Relaxed structures: ZrTiTe4

In ZrTiTe4, a fraction x of the Zr atoms was replaced by Sn. Every composition used one cell of 12 atoms with 2 of these sites, and the atoms and the lattice relaxed.

ZrTiTe4 (P2/m), relaxed in vdW-DF3-opt1 (Quantum ESPRESSO):
{"group": "P2/m", "cell": {"a": 6.535, "b": 3.827, "c": 6.646, "beta": 90.06}, "sites": [["Te", "2m", 0.2644, 0, 0.3439], ["Te", "2n", 0.2745, 0.5, 0.8232], ["Ti", "1f", 0, 0.5, 0.5], ["Zr", "1a", 0, 0, 0]]}

ZrSnTi2Te8 (C2/m), relaxed in r2SCAN+D3(BJ) (our DFT code):
{"group": "C2/m", "cell": {"a": 13.062, "b": 7.936, "c": 9.468, "beta": 133.14}, "sites": [["Sn", "2a", 0, 0, 0], ["Te", "4i", 0.0443, 0.5, 0.3443], ["Te", "4i", 0.0492, 0, 0.3507], ["Te", "8j", 0.223, 0.2558, 0.1826], ["Ti", "4f", 0.25, 0.25, 0.5], ["Zr", "2b", 0, 0.5, 0]]}

ZrSnTi2Te8 (C2/m), relaxed in rVV10 (our DFT code):
{"group": "C2/m", "cell": {"a": 12.988, "b": 8.07, "c": 9.518, "beta": 132.22}, "sites": [["Sn", "2a", 0, 0, 0], ["Te", "4i", 0.0425, 0.5, 0.3447], ["Te", "4i", 0.0496, 0, 0.3563], ["Te", "8j", 0.2267, 0.2596, 0.1844], ["Ti", "4f", 0.25, 0.25, 0.5], ["Zr", "2b", 0, 0.5, 0]]}

ZrSnTi2Te8 (C2/m), relaxed in vdW-DF3-opt1 (Quantum ESPRESSO):
{"group": "C2/m", "cell": {"a": 12.761, "b": 7.87, "c": 9.327, "beta": 132.33}, "sites": [["Sn", "2a", 0, 0, 0], ["Te", "4i", 0.0408, 0.5, 0.3451], ["Te", "4i", 0.047, 0, 0.3557], ["Te", "8j", 0.2289, 0.259, 0.1847], ["Ti", "4f", 0.25, 0.25, 0.5], ["Zr", "2b", 0, 0.5, 0]]}

ZrSnTi2Te8 (C2/m), relaxed in HSE06+D3(BJ) (our DFT code):
{"group": "C2/m", "cell": {"a": 12.486, "b": 7.752, "c": 9.166, "beta": 132.45}, "sites": [["Sn", "2a", 0, 0, 0], ["Te", "4i", 0.0386, 0.5, 0.3448], ["Te", "4i", 0.0431, 0, 0.3509], ["Te", "8j", 0.2297, 0.2554, 0.1828], ["Ti", "4f", 0.25, 0.25, 0.5], ["Zr", "2b", 0, 0.5, 0]]}

ZrSnTi2Te8 (C2/m), relaxed in LDA (CP2K):
{"group": "C2/m", "cell": {"a": 12.693, "b": 7.79, "c": 9.255, "beta": 132.55}, "sites": [["Sn", "2a", 0, 0, 0], ["Te", "4i", 0.041, 0.5, 0.3448], ["Te", "4i", 0.0473, 0, 0.3542], ["Te", "8j", 0.2278, 0.2583, 0.1843], ["Ti", "4f", 0.25, 0.25, 0.5], ["Zr", "2b", 0, 0.5, 0]]}

SnTiTe4 (P2/m), relaxed in r2SCAN+D3(BJ) (our DFT code):
{"group": "P2/m", "cell": {"a": 6.466, "b": 3.888, "c": 7.218, "beta": 91.24}, "sites": [["Sn", "1a", 0, 0, 0], ["Te", "2m", 0.2546, 0, 0.3491], ["Te", "2n", 0.2617, 0.5, 0.8098], ["Ti", "1f", 0, 0.5, 0.5]]}

SnTiTe4 (P2/m), relaxed in rVV10 (our DFT code):
{"group": "P2/m", "cell": {"a": 6.372, "b": 3.949, "c": 7.466, "beta": 93.14}, "sites": [["Sn", "1a", 0, 0, 0], ["Te", "2m", 0.2592, 0, 0.3581], ["Te", "2n", 0.2723, 0.5, 0.8064], ["Ti", "1f", 0, 0.5, 0.5]]}

SnTiTe4 (P2/m), relaxed in HSE06+D3(BJ) (our DFT code):
{"group": "P2/m", "cell": {"a": 6.175, "b": 3.796, "c": 7.103, "beta": 91.48}, "sites": [["Sn", "1a", 0, 0, 0], ["Te", "2m", 0.2659, 0, 0.3492], ["Te", "2n", 0.2738, 0.5, 0.8095], ["Ti", "1f", 0, 0.5, 0.5]]}

SnTiTe4 (P2/m), relaxed in LDA (CP2K):
{"group": "P2/m", "cell": {"a": 6.216, "b": 3.828, "c": 7.214, "beta": 92.47}, "sites": [["Sn", "1a", 0, 0, 0], ["Te", "2m", 0.2616, 0, 0.3545], ["Te", "2n", 0.2719, 0.5, 0.807], ["Ti", "1f", 0, 0.5, 0.5]]}
